Relaxed structures: InBi

In InBi, one In atom in 16 was replaced by Mg, Al or Ge. All runs used one cell of 32 atoms, in which the atoms and the lattice relaxed.

InBi (P4/nmm), relaxed in PBEsol:
{"group": "P4/nmm", "origin": 2, "cell": {"a": 4.897, "c": 4.882}, "sites": [["Bi", "2c", 0.25, 0.25, 0.396], ["In", "2a", 0.25, 0.75, 0]]}

Mg substituting for In in InBi (P4/nmm), 1 in 16, relaxed in PBEsol:
{"group": "I-4m2", "cell": {"a": 9.725, "c": 19.741}, "sites": [["Bi", "8i", 0, 0.2471, 0.9007], ["Bi", "8i", 0, 0.2478, 0.1506], ["Bi", "8i", 0, 0.2497, 0.6519], ["Bi", "8i", 0, 0.252, 0.4035], ["In", "2b", 0, 0, 0.5], ["In", "2c", 0, 0.5, 0.25], ["In", "2d", 0, 0.5, 0.75], ["In", "4e", 0, 0, 0.2504], ["In", "4f", 0, 0.5, 0.5033], ["In", "8g", 0.2462, 0.2462, 0], ["In", "8h", 0.2493, 0.2507, 0.25], ["Mg", "2a", 0, 0, 0]]}

Al substituting for In in InBi (P4/nmm), 1 in 16, relaxed in PBEsol:
{"group": "I-4m2", "cell": {"a": 9.777, "c": 19.479}, "sites": [["Al", "2a", 0, 0, 0], ["Bi", "8i", 0, 0.2345, 0.9039], ["Bi", "8i", 0, 0.2508, 0.651], ["Bi", "8i", 0, 0.2508, 0.1504], ["Bi", "8i", 0, 0.251, 0.4012], ["In", "2b", 0, 0, 0.5], ["In", "2c", 0, 0.5, 0.25], ["In", "2d", 0, 0.5, 0.75], ["In", "4e", 0, 0, 0.2512], ["In", "4f", 0, 0.5, 0.5031], ["In", "8g", 0.25, 0.25, 0.5], ["In", "8h", 0.2496, 0.2504, 0.75]]}

Ge substituting for In in InBi (P4/nmm), 1 in 16, relaxed in PBEsol:
{"group": "I-4m2", "cell": {"a": 9.818, "c": 19.309}, "sites": [["Bi", "8i", 0, 0.2358, 0.905], ["Bi", "8i", 0, 0.2505, 0.4004], ["Bi", "8i", 0, 0.251, 0.1506], ["Bi", "8i", 0, 0.2521, 0.6507], ["Ge", "2a", 0, 0, 0], ["In", "2b", 0, 0, 0.5], ["In", "2c", 0, 0.5, 0.25], ["In", "2d", 0, 0.5, 0.75], ["In", "4e", 0, 0, 0.251], ["In", "4f", 0, 0.5, 0.5017], ["In", "8g", 0.2477, 0.2477, 0.5], ["In", "8h", 0.2493, 0.2507, 0.75]]}
